Crystal record: Y2Cu2Ga (Cmmm)

The starting structure is a calculated one from the Alexandria database (agm002266683).

Structure relaxed by r2SCAN in the program VASP. Also run on that structure: SG4 (VASP). Relaxed separately: PBEsol (VASP) and the machine-learned potential SevenNet-l3i5.

Computing times, on virtual CPUs of a shared Intel Xeon server
Method | k-points | One run
r2SCAN (VASP) | 9×9×10 | not given
r2SCAN (GPAW) | 9×9×10 | 4.2 min on 8 CPUs
PBEsol (VASP) | 9×9×10 | not given
SG4 (VASP) | 9×9×10 | not given
SevenNet-l3i5 | n/a | under 1 s on 1 CPU
One run is the wall time to compute the 5-atom cell from scratch, at fixed geometry with those k-points, plus any analysis of its bands, orbitals and charges, which differs between methods.

SG4 is a GGA for solids, built on the semiclassical atom's expansion to fourth order. The density of states is a broadened average over interpolated bands, and can be 20% or more from the value at the Fermi level itself.

data_Y2Cu2Ga
_symmetry_space_group_name_H-M 'Cmmm'
_symmetry_Int_Tables_number 65
_cell_length_a 4.066
_cell_length_b 13.522
_cell_length_c 3.624
_cell_angle_alpha 90
_cell_angle_beta 90
_cell_angle_gamma 90
loop_
_atom_site_label
_atom_site_fract_x
_atom_site_fract_y
_atom_site_fract_z
Cu1 0 0.3016 0.5
Ga1 0 0.5 0.5
Y1 0 0.1252 0

Property | Method and value
Formation energy (eV/atom) | r2SCAN gives −0.436, PBEsol gives −0.407, SevenNet-l3i5 gives −0.413
Volume per atom (Å³) | r2SCAN gives 19.92, PBEsol gives 19.32, SevenNet-l3i5 gives 20.05
Bulk modulus (GPa) | PBEsol gives 80, SevenNet-l3i5 gives 64
Density of states at E_F (states/eV per atom) | r2SCAN gives 0.58, PBEsol gives 0.70, SG4 gives 0.69
Shear modulus (GPa) | PBEsol gives 29, SevenNet-l3i5 gives 20
Debye temperature from elasticity (K) | PBEsol gives 263, SevenNet-l3i5 gives 223
Highest phonon at Γ (cm⁻¹) | PBEsol gives 216, SevenNet-l3i5 gives 185

It has no band gap in r2SCAN.

At 0 K, PBEsol finds no imaginary vibration at the zone centre, though SevenNet-l3i5 finds it unstable, with imaginary vibration in a supercell of 80 atoms (down to 39i cm⁻¹).